Relaxed structures: Cd5ZnS2Te4

One point defect at a time was put into Cd5ZnS2Te4: S vacancy (next to 4 Cd); O interstitial. The perfect cell has 24 atoms. Its lattice was held, and the atoms relaxed.

Cd5ZnS2Te4 (P1), relaxed in HSE06:
24
Lattice="-0.0005 8.8635 -0.0004 2.5639 -4.4316 -7.268 -11.4411 -2.2152 0.0339" pbc="T T T"
Cd -5.186 -4.431 -7.089
Cd -5.186 0.001 -7.089
S -6.358 -2.215 -6.395
Te 1.345 -2.216 -6.357
S -6.358 2.217 -6.395
Te 1.345 2.216 -6.357
Te -2.539 -4.431 -6.156
Te -2.539 0 -6.157
Cd -6.361 -2.216 -3.829
Cd -6.361 2.216 -3.83
Zn -2.299 0 -3.488
Cd 1.064 2.216 -3.543
Zn -2.299 4.432 -3.488
Cd 1.064 6.648 -3.544
Te -3.666 -2.215 -2.838
Te -3.666 2.216 -2.838
Te -7.679 0 -2.665
S -0.066 0 -2.724
Te -7.679 4.432 -2.666
S -0.067 4.432 -2.724
Cd -11.302 -2.215 -0.099
Cd -11.302 2.217 -0.099
Cd -3.858 2.216 -0.056
Cd -3.858 6.648 -0.057

Cd5ZnS2Te4 (P1), relaxed in r2SCAN+D4:
24
Lattice="-0.0008 8.8154 -0.0005 2.5442 -4.4075 -7.2289 -11.3588 -2.2028 0.0316" pbc="T T T"
Cd -5.148 -4.407 -7.039
Cd -5.148 0.001 -7.039
S -6.311 -2.203 -6.363
S -6.311 2.205 -6.363
Te 1.344 -2.204 -6.322
Te 1.344 2.204 -6.322
Te -2.514 -4.407 -6.113
Te -2.514 0 -6.113
Cd -6.321 -2.204 -3.811
Cd -6.321 2.204 -3.811
Zn -2.288 0.001 -3.469
Cd 1.046 2.205 -3.523
Zn -2.288 4.408 -3.469
Cd 1.045 6.612 -3.524
Te -3.635 -2.203 -2.831
Te -3.635 2.204 -2.831
S -0.078 0.001 -2.719
S -0.078 4.408 -2.719
Te -7.627 0 -2.641
Te -7.627 4.408 -2.641
Cd -11.215 -2.203 -0.116
Cd -11.216 2.205 -0.116
Cd -3.828 2.204 -0.063
Cd -3.828 6.612 -0.063

A neutral S vacancy (next to 4 Cd) in Cd5ZnS2Te4 (P1), 24-atom cell, relaxed in HSE06:
23
Lattice="-0.0005 8.8635 -0.0004 2.5639 -4.4316 -7.268 -11.4411 -2.2152 0.0339" pbc="T T T"
Cd -8.261 -6.4 -7.094
Cd -5.653 -4.899 -6.842
Te 1.469 2.452 -6.384
S -6.454 -2.362 -6.346
Te 1.292 -2.17 -6.349
Te -2.784 -4.464 -6.216
Te -2.434 0.021 -6.165
Cd -6.423 2.316 -4.092
Cd -6.356 -2.078 -3.772
Cd 1.126 2.241 -3.564
Zn -2.316 4.431 -3.563
Cd 0.962 -2.116 -3.521
Zn -2.253 0.038 -3.428
Te -3.737 2.228 -2.906
Te -3.639 -2.185 -2.844
S -0.098 4.471 -2.755
Te -7.713 4.473 -2.714
Te -7.645 0.123 -2.595
S -0.034 0.103 -2.609
Cd -3.904 2.118 -0.095
Cd -7.388 3.666 -0.059
Cd 0.024 4.527 -0.147
Cd -3.791 6.769 -0.052

A neutral S vacancy (next to 4 Cd) in Cd5ZnS2Te4 (P1), 24-atom cell, relaxed in PBEsol:
23
Lattice="-0.0032 8.7666 -0.002 2.5295 -4.3826 -7.1804 -11.3018 -2.1876 0.0266" pbc="T T T"
Cd -8.141 2.439 -6.979
Cd -5.575 -4.82 -6.788
S -6.39 -2.346 -6.262
Te 1.255 -2.157 -6.271
Te 1.451 2.431 -6.284
Te -2.762 -4.41 -6.133
Te -2.384 0.027 -6.068
Cd -6.37 2.328 -4.256
Cd -6.299 -2.044 -3.704
Cd 0.944 -2.093 -3.461
Cd 1.124 2.208 -3.485
Zn -2.3 4.366 -3.507
Zn -2.222 0.046 -3.36
Te -3.731 2.197 -2.911
Te -3.59 -2.163 -2.819
Te -7.61 4.399 -2.705
S -0.107 4.414 -2.719
S -0.029 0.102 -2.526
Te -7.528 0.176 -2.544
Cd -3.885 2.099 -0.128
Cd -7.267 3.588 -0.071
Cd 0.011 4.475 -0.143
Cd -3.742 6.702 -0.056

A neutral S vacancy (next to 4 Cd) in Cd5ZnS2Te4 (P1), 24-atom cell, relaxed in r2SCAN:
23
Lattice="-0.0009 8.852 -0.0005 2.5531 -4.4258 -7.2578 -11.4049 -2.2118 0.0293" pbc="T T T"
Cd -8.207 -6.396 -7.065
Cd -5.634 -4.897 -6.834
Te 1.476 2.446 -6.368
S -6.44 -2.373 -6.332
Te 1.285 -2.176 -6.339
Te -2.777 -4.454 -6.2
Te -2.418 0.03 -6.142
Cd -6.419 2.338 -4.202
Cd -6.347 -2.064 -3.754
Zn -2.319 4.416 -3.555
Cd 0.942 -2.11 -3.508
Cd 1.121 2.23 -3.545
Zn -2.251 0.046 -3.413
Te -3.741 2.225 -2.916
Te -3.619 -2.182 -2.845
S -0.113 4.459 -2.76
Te -7.691 4.462 -2.711
S -0.047 0.106 -2.583
Te -7.614 0.154 -2.58
Cd 0.023 4.513 -0.157
Cd -3.9 2.122 -0.107
Cd -7.343 3.628 -0.065
Cd -3.769 6.768 -0.055

A neutral S vacancy (next to 4 Cd) in Cd5ZnS2Te4 (P1), 24-atom cell, relaxed in r2SCAN+D4:
23
Lattice="-0.0008 8.8154 -0.0005 2.5442 -4.4075 -7.2289 -11.3588 -2.2028 0.0316" pbc="T T T"
Cd -8.16 2.435 -7.026
Cd -5.594 -4.871 -6.823
S -6.413 -2.365 -6.302
Te 1.279 -2.177 -6.314
Te 1.475 2.432 -6.334
Te -2.764 -4.432 -6.173
Te -2.403 0.036 -6.108
Cd -6.4 2.334 -4.242
Cd -6.327 -2.054 -3.73
Cd 0.937 -2.101 -3.492
Cd 1.118 2.217 -3.521
Zn -2.314 4.393 -3.535
Zn -2.242 0.05 -3.388
Te -3.742 2.216 -2.911
Te -3.605 -2.173 -2.833
Te -7.658 4.436 -2.703
S -0.114 4.437 -2.748
S -0.043 0.104 -2.554
Te -7.578 0.166 -2.562
Cd 0.021 4.488 -0.156
Cd -3.889 2.119 -0.113
Cd -7.313 3.619 -0.06
Cd -3.749 6.743 -0.053

A neutral O interstitial in Cd5ZnS2Te4 (P1), 24-atom cell, relaxed in HSE06:
25
Lattice="-0.0005 8.8635 -0.0004 2.5639 -4.4316 -7.268 -11.4411 -2.2152 0.0339" pbc="T T T"
Cd -5.195 -0.072 -7.175
Cd -5.174 -4.575 -7.149
S -6.312 -2.35 -6.473
Te 1.39 2.039 -6.464
S -6.395 2.132 -6.433
Te 1.3 -2.319 -6.26
Te -2.555 -4.491 -6.157
Te -2.59 -0.026 -6.12
Cd -6.365 -2.471 -3.943
Cd -6.463 2.223 -3.873
Cd -10.135 -0.254 -3.615
Zn -2.355 0.34 -3.471
Zn -2.014 4.215 -3.531
Cd 0.601 6.529 -3.479
O -2.093 6.075 -3.13
Te -3.73 -1.842 -2.758
Te -3.782 2.434 -2.78
Te -7.463 -0.154 -2.717
S -0.141 0.023 -2.714
S 0.181 4.085 -2.734
Te -7.896 4.365 -2.737
Cd -11.362 -2.282 -0.089
Cd -11.266 1.997 -0.142
Cd -3.868 2.177 0.007
Cd -3.866 6.588 0.006

A neutral O interstitial in Cd5ZnS2Te4 (P1), 24-atom cell, relaxed in PBEsol:
25
Lattice="-0.0032 8.7666 -0.002 2.5295 -4.3826 -7.1804 -11.3018 -2.1876 0.0266" pbc="T T T"
Cd -1.276 -2.221 -7.16
Cd -5.107 -4.536 -7.071
Cd -5.127 -0.072 -7.118
S -6.221 -2.33 -6.419
Te 1.375 2.005 -6.422
S -6.324 2.106 -6.373
Te -2.522 -4.431 -6.051
Te 1.283 -2.29 -6.126
Te -2.562 -0.008 -6.038
Cd -6.278 -2.504 -3.917
Cd -6.424 2.227 -3.844
Cd -9.953 -0.269 -3.61
Zn -1.961 4.127 -3.469
Zn -2.35 0.392 -3.426
Cd 0.401 6.477 -3.41
O -1.975 6.004 -3.066
Te -3.665 -1.815 -2.758
Te -7.303 -0.174 -2.694
S -0.165 0.085 -2.672
Te -3.777 2.446 -2.737
S 0.212 4.002 -2.706
Te -7.884 4.321 -2.729
Cd -11.119 1.948 -0.154
Cd -11.232 -2.236 -0.09
Cd -3.829 6.533 -0.02

A neutral O interstitial in Cd5ZnS2Te4 (P1), 24-atom cell, relaxed in r2SCAN:
25
Lattice="-0.0009 8.852 -0.0005 2.5531 -4.4258 -7.2578 -11.4049 -2.2118 0.0293" pbc="T T T"
Cd -1.285 -2.229 -7.241
Cd -5.178 -0.071 -7.175
Cd -5.147 -4.579 -7.141
S -6.278 -2.356 -6.471
Te 1.411 2.026 -6.49
S -6.377 2.133 -6.426
Te 1.295 -2.313 -6.195
Te -2.532 -4.47 -6.129
Te -2.578 0.006 -6.109
Cd -6.356 -2.52 -3.945
Cd -6.477 2.249 -3.87
Cd -10.058 -0.28 -3.649
Zn -2.37 0.377 -3.47
Zn -1.984 4.171 -3.52
Cd 0.387 6.525 -3.448
O -2.007 6.05 -3.11
Te -3.682 -1.846 -2.787
Te -3.788 2.457 -2.769
Te -7.392 -0.17 -2.718
S -0.172 0.073 -2.706
S 0.198 4.031 -2.739
Te -7.942 4.36 -2.734
Cd -11.216 1.958 -0.159
Cd -11.329 -2.253 -0.094
Cd -3.838 6.604 -0.018

A neutral O interstitial in Cd5ZnS2Te4 (P1), 24-atom cell, relaxed in r2SCAN+D4:
25
Lattice="-0.0008 8.8154 -0.0005 2.5442 -4.4075 -7.2289 -11.3588 -2.2028 0.0316" pbc="T T T"
Cd -1.278 -2.219 -7.208
Cd -5.125 -4.564 -7.115
Cd -5.158 -0.074 -7.14
Te 1.407 2.014 -6.476
S -6.25 -2.35 -6.448
S -6.353 2.123 -6.399
Te 1.293 -2.302 -6.163
Te -2.523 -4.448 -6.096
Te -2.569 0.008 -6.077
Cd -6.321 -2.528 -3.932
Cd -6.46 2.242 -3.854
Cd -10.001 -0.287 -3.643
Zn -2.367 0.388 -3.451
Zn -1.967 4.153 -3.501
Cd 0.384 6.504 -3.427
O -1.991 6.03 -3.084
Te -3.672 -1.837 -2.777
Te -3.784 2.462 -2.753
Te -7.346 -0.177 -2.707
S -0.174 0.084 -2.697
S 0.212 4.009 -2.738
Te -7.923 4.343 -2.717
Cd -11.169 1.942 -0.167
Cd -11.286 -2.241 -0.095
Cd -3.828 6.578 -0.018
